Relaxed structures: Pt3Ni3Zn2

In Pt3Ni3Zn2, every Zn atom was replaced by Mg or Cd. Each began in the structure of Pt3Ni3Zn2, and the atoms and the lattice relaxed within its symmetry.

Pt3Ni3Zn2 (Pmmm), spin-polarized, relaxed in PBEsol:
{"group": "Pmmm", "cell": {"a": 3.806, "b": 3.807, "c": 7.084}, "sites": [["Ni", "1a", 0, 0, 0], ["Ni", "2s", 0.5, 0, 0.2427], ["Pt", "1c", 0, 0, 0.5], ["Pt", "1f", 0.5, 0.5, 0], ["Pt", "1h", 0.5, 0.5, 0.5], ["Zn", "2r", 0, 0.5, 0.2432]]}

Pt3Ni3Zn2 (Pmmm), spin-polarized, relaxed in HSE06:
{"group": "Pmmm", "cell": {"a": 3.803, "b": 4.051, "c": 6.992}, "sites": [["Ni", "1a", 0, 0, 0], ["Ni", "2s", 0.5, 0, 0.2393], ["Pt", "1c", 0, 0, 0.5], ["Pt", "1f", 0.5, 0.5, 0], ["Pt", "1h", 0.5, 0.5, 0.5], ["Zn", "2r", 0, 0.5, 0.2481]]}

Pt3Ni3Mg2 (Pmmm), spin-polarized, relaxed in PBEsol:
{"group": "Pmmm", "cell": {"a": 3.827, "b": 3.837, "c": 7.303}, "sites": [["Mg", "2s", 0.5, 0, 0.2455], ["Ni", "1a", 0, 0, 0], ["Ni", "2r", 0, 0.5, 0.2429], ["Pt", "1c", 0, 0, 0.5], ["Pt", "1f", 0.5, 0.5, 0], ["Pt", "1h", 0.5, 0.5, 0.5]]}

Pt3Ni3Mg2 (Pmmm), spin-polarized, relaxed in HSE06:
{"group": "Pmmm", "cell": {"a": 3.863, "b": 3.977, "c": 7.386}, "sites": [["Mg", "2r", 0, 0.5, 0.252], ["Ni", "1a", 0, 0, 0], ["Ni", "2s", 0.5, 0, 0.245], ["Pt", "1c", 0, 0, 0.5], ["Pt", "1f", 0.5, 0.5, 0], ["Pt", "1h", 0.5, 0.5, 0.5]]}

Pt3Ni3Cd2 (Pmmm), spin-polarized, relaxed in PBEsol:
{"group": "Pmmm", "cell": {"a": 3.785, "b": 3.915, "c": 7.662}, "sites": [["Cd", "2s", 0.5, 0, 0.2425], ["Ni", "1a", 0, 0, 0], ["Ni", "2r", 0, 0.5, 0.2455], ["Pt", "1c", 0, 0, 0.5], ["Pt", "1f", 0.5, 0.5, 0], ["Pt", "1h", 0.5, 0.5, 0.5]]}

Pt3Ni3Cd2 (Pmmm), spin-polarized, relaxed in HSE06:
{"group": "Pmmm", "cell": {"a": 3.952, "b": 3.962, "c": 7.716}, "sites": [["Cd", "2r", 0, 0.5, 0.2472], ["Ni", "1a", 0, 0, 0], ["Ni", "2s", 0.5, 0, 0.2493], ["Pt", "1c", 0, 0, 0.5], ["Pt", "1f", 0.5, 0.5, 0], ["Pt", "1h", 0.5, 0.5, 0.5]]}

Pt3Ni3Mg2 (Pmmm), held on the lattice of Pt3Ni3Zn2, spin-polarized, relaxed in r2SCAN:
{"group": "Pmmm", "cell": {"a": 3.815, "b": 3.862, "c": 7.095}, "sites": [["Mg", "2r", 0, 0.5, 0.2459], ["Ni", "1a", 0, 0, 0], ["Ni", "2s", 0.5, 0, 0.2418], ["Pt", "1c", 0, 0, 0.5], ["Pt", "1f", 0.5, 0.5, 0], ["Pt", "1h", 0.5, 0.5, 0.5]]}

Pt3Ni3Mg2 (Pmmm), held on the lattice of Pt3Ni3Zn2, spin-polarized, relaxed in PBEsol:
{"group": "Pmmm", "cell": {"a": 3.806, "b": 3.807, "c": 7.084}, "sites": [["Mg", "2r", 0, 0.5, 0.2448], ["Ni", "1a", 0, 0, 0], ["Ni", "2s", 0.5, 0, 0.2422], ["Pt", "1c", 0, 0, 0.5], ["Pt", "1f", 0.5, 0.5, 0], ["Pt", "1h", 0.5, 0.5, 0.5]]}

Pt3Ni3Mg2 (Pmmm), held on the lattice of Pt3Ni3Zn2, spin-polarized, relaxed in HSE06:
{"group": "Pmmm", "cell": {"a": 3.803, "b": 4.051, "c": 6.992}, "sites": [["Mg", "2r", 0, 0.5, 0.249], ["Ni", "1a", 0, 0, 0], ["Ni", "2s", 0.5, 0, 0.2384], ["Pt", "1c", 0, 0, 0.5], ["Pt", "1f", 0.5, 0.5, 0], ["Pt", "1h", 0.5, 0.5, 0.5]]}
